Relaxed structures: ZrTi2Pt3Si3

In ZrTi2Pt3Si3, one Si atom in 12 (site 1 of 3) was replaced by Al, Ga or As. All runs used one cell of 36 atoms, in which the atoms and the lattice relaxed.

ZrTi2Pt3Si3 (P3m1), relaxed in BEEF-vdW (VASP):
{"group": "P3m1", "cell": {"a": 4.229, "c": 10.4}, "sites": [["Pt", "1a", 0, 0, 0.241], ["Pt", "1b", "1/3", "2/3", 0.9185], ["Pt", "1c", "2/3", "1/3", 0.5934], ["Si", "1a", 0, 0, 0.9969], ["Si", "1b", "1/3", "2/3", 0.6746], ["Si", "1c", "2/3", "1/3", 0.326], ["Ti", "1b", "1/3", "2/3", 0.1639], ["Ti", "1c", "2/3", "1/3", 0.8369], ["Zr", "1a", 0, 0, 0.4988]]}

Al substituting for Si (site 1 of 3) in ZrTi2Pt3Si3 (P3m1), 1 in 12, relaxed in r2SCAN (VASP):
{"group": "P3m1", "cell": {"a": 8.414, "c": 10.379}, "sites": [["Al", "1a", 0, 0, 0.0011], ["Pt", "1a", 0, 0, 0.7555], ["Pt", "1b", "1/3", "2/3", 0.4078], ["Pt", "1c", "2/3", "1/3", 0.0809], ["Pt", "3d", 0.1685, 0.337, 0.0829], ["Pt", "3d", 0.3339, 0.1669, 0.4066], ["Pt", "3d", 0.5004, 0.0007, 0.7586], ["Si", "1b", "1/3", "2/3", 0.6754], ["Si", "1c", "2/3", "1/3", 0.3249], ["Si", "3d", 0.1665, 0.3329, 0.3247], ["Si", "3d", 0.3327, 0.1663, 0.6746], ["Si", "3d", 0.5, 0.0001, 0.0019], ["Ti", "1b", "1/3", "2/3", 0.1654], ["Ti", "1c", "2/3", "1/3", 0.8364], ["Ti", "3d", 0.1668, 0.3336, 0.836], ["Ti", "3d", 0.3351, 0.1676, 0.1639], ["Zr", "1a", 0, 0, 0.4995], ["Zr", "3d", 0.5001, 0.0003, 0.5017]]}

Al substituting for Si (site 1 of 3) in ZrTi2Pt3Si3 (P3m1), 1 in 12, relaxed in PBEsol (VASP):
{"group": "P3m1", "cell": {"a": 8.369, "c": 10.319}, "sites": [["Al", "1a", 0, 0, 0.0014], ["Pt", "1a", 0, 0, 0.7553], ["Pt", "1b", "1/3", "2/3", 0.4081], ["Pt", "1c", "2/3", "1/3", 0.081], ["Pt", "3d", 0.1687, 0.3374, 0.0828], ["Pt", "3d", 0.3339, 0.167, 0.407], ["Pt", "3d", 0.5003, 0.0007, 0.7585], ["Si", "1b", "1/3", "2/3", 0.675], ["Si", "1c", "2/3", "1/3", 0.3251], ["Si", "3d", 0.1664, 0.3328, 0.3249], ["Si", "3d", 0.3328, 0.1664, 0.6743], ["Si", "3d", 0.5002, 0.0004, 0.002], ["Ti", "1b", "1/3", "2/3", 0.1651], ["Ti", "1c", "2/3", "1/3", 0.8361], ["Ti", "3d", 0.1669, 0.3337, 0.8356], ["Ti", "3d", 0.3351, 0.1676, 0.1639], ["Zr", "1a", 0, 0, 0.4998], ["Zr", "3d", 0.5001, 0.0002, 0.502]]}

Al substituting for Si (site 1 of 3) in ZrTi2Pt3Si3 (P3m1), 1 in 12, relaxed in BEEF-vdW (VASP):
{"group": "P3m1", "cell": {"a": 8.469, "c": 10.435}, "sites": [["Al", "1a", 0, 0, 0.0016], ["Pt", "1a", 0, 0, 0.7556], ["Pt", "1b", "1/3", "2/3", 0.4081], ["Pt", "1c", "2/3", "1/3", 0.0809], ["Pt", "3d", 0.1685, 0.337, 0.0828], ["Pt", "3d", 0.3339, 0.1669, 0.4069], ["Pt", "3d", 0.5004, 0.0008, 0.7587], ["Si", "1b", "1/3", "2/3", 0.6745], ["Si", "1c", "2/3", "1/3", 0.3253], ["Si", "3d", 0.1665, 0.3329, 0.3253], ["Si", "3d", 0.3328, 0.1664, 0.6737], ["Si", "3d", 0.5001, 0.0002, 0.0023], ["Ti", "1b", "1/3", "2/3", 0.1653], ["Ti", "1c", "2/3", "1/3", 0.8359], ["Ti", "3d", 0.1669, 0.3337, 0.8354], ["Ti", "3d", 0.3352, 0.1676, 0.1639], ["Zr", "1a", 0, 0, 0.4998], ["Zr", "3d", 0.5001, 0.0003, 0.5019]]}

Ga substituting for Si (site 1 of 3) in ZrTi2Pt3Si3 (P3m1), 1 in 12, relaxed in r2SCAN (VASP):
{"group": "P3m1", "cell": {"a": 8.414, "c": 10.374}, "sites": [["Ga", "1a", 0, 0, 0.0013], ["Pt", "1a", 0, 0, 0.753], ["Pt", "1b", "1/3", "2/3", 0.4091], ["Pt", "1c", "2/3", "1/3", 0.081], ["Pt", "3d", 0.17, 0.34, 0.0834], ["Pt", "3d", 0.334, 0.167, 0.4059], ["Pt", "3d", 0.5002, 0.0005, 0.759], ["Si", "1b", "1/3", "2/3", 0.6758], ["Si", "1c", "2/3", "1/3", 0.3243], ["Si", "3d", 0.1668, 0.3335, 0.325], ["Si", "3d", 0.3328, 0.1664, 0.6746], ["Si", "3d", 0.5, 0.0001, 0.0022], ["Ti", "1b", "1/3", "2/3", 0.1662], ["Ti", "1c", "2/3", "1/3", 0.8364], ["Ti", "3d", 0.1663, 0.3326, 0.8366], ["Ti", "3d", 0.3335, 0.1668, 0.163], ["Zr", "1a", 0, 0, 0.4986], ["Zr", "3d", 0.5004, 0.0008, 0.5018]]}

Ga substituting for Si (site 1 of 3) in ZrTi2Pt3Si3 (P3m1), 1 in 12, relaxed in PBEsol (VASP):
{"group": "P3m1", "cell": {"a": 8.368, "c": 10.314}, "sites": [["Ga", "1a", 0, 0, 0.0015], ["Pt", "1a", 0, 0, 0.7529], ["Pt", "1b", "1/3", "2/3", 0.4093], ["Pt", "1c", "2/3", "1/3", 0.081], ["Pt", "3d", 0.17, 0.3401, "1/12"], ["Pt", "3d", 0.334, 0.167, 0.4063], ["Pt", "3d", 0.5002, 0.0004, 0.7589], ["Si", "1b", "1/3", "2/3", 0.6755], ["Si", "1c", "2/3", "1/3", 0.3244], ["Si", "3d", 0.1667, 0.3335, 0.3252], ["Si", "3d", 0.3329, 0.1665, 0.6742], ["Si", "3d", 0.5002, 0.0003, 0.0023], ["Ti", "1b", "1/3", "2/3", 0.166], ["Ti", "1c", "2/3", "1/3", 0.8361], ["Ti", "3d", 0.1663, 0.3326, 0.8363], ["Ti", "3d", 0.3335, 0.1667, 0.1629], ["Zr", "1a", 0, 0, 0.4989], ["Zr", "3d", 0.5004, 0.0007, 0.5021]]}

Ga substituting for Si (site 1 of 3) in ZrTi2Pt3Si3 (P3m1), 1 in 12, relaxed in BEEF-vdW (VASP):
{"group": "P3m1", "cell": {"a": 8.469, "c": 10.434}, "sites": [["Ga", "1a", 0, 0, 0.0017], ["Pt", "1a", 0, 0, 0.7526], ["Pt", "1b", "1/3", "2/3", 0.4096], ["Pt", "1c", "2/3", "1/3", 0.081], ["Pt", "3d", 0.1703, 0.3405, 0.0835], ["Pt", "3d", 0.3341, 0.167, 0.4062], ["Pt", "3d", 0.5003, 0.0005, 0.759], ["Si", "1b", "1/3", "2/3", 0.6749], ["Si", "1c", "2/3", "1/3", 0.3248], ["Si", "3d", 0.1667, 0.3335, 0.3255], ["Si", "3d", 0.3329, 0.1665, 0.6736], ["Si", "3d", 0.5002, 0.0003, 0.0024], ["Ti", "1b", "1/3", "2/3", 0.1665], ["Ti", "1c", "2/3", "1/3", 0.836], ["Ti", "3d", 0.1665, 0.3329, 0.836], ["Ti", "3d", 0.334, 0.167, 0.1631], ["Zr", "1a", 0, 0, 0.4986], ["Zr", "3d", 0.5004, 0.0008, 0.5021]]}

As substituting for Si (site 1 of 3) in ZrTi2Pt3Si3 (P3m1), 1 in 12, relaxed in r2SCAN (VASP):
{"group": "P3m1", "cell": {"a": 8.422, "c": 10.353}, "sites": [["As", "1a", 0, 0, 0.0042], ["Pt", "1a", 0, 0, 0.7544], ["Pt", "1b", "1/3", "2/3", 0.4074], ["Pt", "1c", "2/3", "1/3", 0.0824], ["Pt", "3d", 0.0006, 0.5003, 0.7585], ["Pt", "3d", 0.1703, 0.3406, 0.0832], ["Pt", "3d", 0.3336, 0.1668, 0.406], ["Si", "1b", "1/3", "2/3", 0.6741], ["Si", "1c", "2/3", "1/3", 0.3257], ["Si", "3d", 0.1668, 0.3335, 0.3261], ["Si", "3d", 0.3343, 0.1671, 0.6745], ["Si", "3d", 0.5006, 0.0013, 0.0021], ["Ti", "1b", "1/3", "2/3", 0.1636], ["Ti", "1c", "2/3", "1/3", 0.8359], ["Ti", "3d", 0.1679, 0.3358, 0.8351], ["Ti", "3d", 0.3353, 0.1677, 0.1643], ["Zr", "1a", 0, 0, 0.5006], ["Zr", "3d", 0.5001, 0.0002, 0.5008]]}

As substituting for Si (site 1 of 3) in ZrTi2Pt3Si3 (P3m1), 1 in 12, relaxed in PBEsol (VASP):
{"group": "P3m1", "cell": {"a": 8.376, "c": 10.295}, "sites": [["As", "1a", 0, 0, 0.0042], ["Pt", "1a", 0, 0, 0.7549], ["Pt", "1b", "1/3", "2/3", 0.4077], ["Pt", "1c", "2/3", "1/3", 0.0822], ["Pt", "3d", 0.0005, 0.5003, 0.7585], ["Pt", "3d", 0.17, 0.34, 0.0829], ["Pt", "3d", 0.3336, 0.1668, 0.4063], ["Si", "1b", "1/3", "2/3", 0.674], ["Si", "1c", "2/3", "1/3", 0.3258], ["Si", "3d", 0.1668, 0.3335, 0.3261], ["Si", "3d", 0.3342, 0.1671, 0.6741], ["Si", "3d", 0.5006, 0.0012, 0.0022], ["Ti", "1b", "1/3", "2/3", 0.1636], ["Ti", "1c", "2/3", "1/3", 0.8355], ["Ti", "3d", 0.1679, 0.3357, 0.8348], ["Ti", "3d", 0.3353, 0.1677, 0.1642], ["Zr", "1a", 0, 0, 0.501], ["Zr", "3d", 0.5001, 0.0002, 0.5012]]}

As substituting for Si (site 1 of 3) in ZrTi2Pt3Si3 (P3m1), 1 in 12, relaxed in BEEF-vdW (VASP):
{"group": "P3m1", "cell": {"a": 8.478, "c": 10.414}, "sites": [["As", "1a", 0, 0, 0.0046], ["Pt", "1a", 0, 0, 0.7539], ["Pt", "1b", "1/3", "2/3", 0.4081], ["Pt", "1c", "2/3", "1/3", 0.0823], ["Pt", "3d", 0.0005, 0.5002, 0.7586], ["Pt", "3d", 0.1707, 0.3415, 0.0833], ["Pt", "3d", 0.3337, 0.1669, 0.4062], ["Si", "1b", "1/3", "2/3", 0.6735], ["Si", "1c", "2/3", "1/3", 0.326], ["Si", "3d", 0.1668, 0.3335, 0.3265], ["Si", "3d", 0.3342, 0.1671, 0.6736], ["Si", "3d", 0.5007, 0.0013, 0.0023], ["Ti", "1b", "1/3", "2/3", 0.1641], ["Ti", "1c", "2/3", "1/3", 0.8353], ["Ti", "3d", 0.168, 0.336, 0.8345], ["Ti", "3d", 0.3356, 0.1678, 0.1642], ["Zr", "1a", 0, 0, 0.5006], ["Zr", "3d", 0.5002, 0.0004, 0.5012]]}
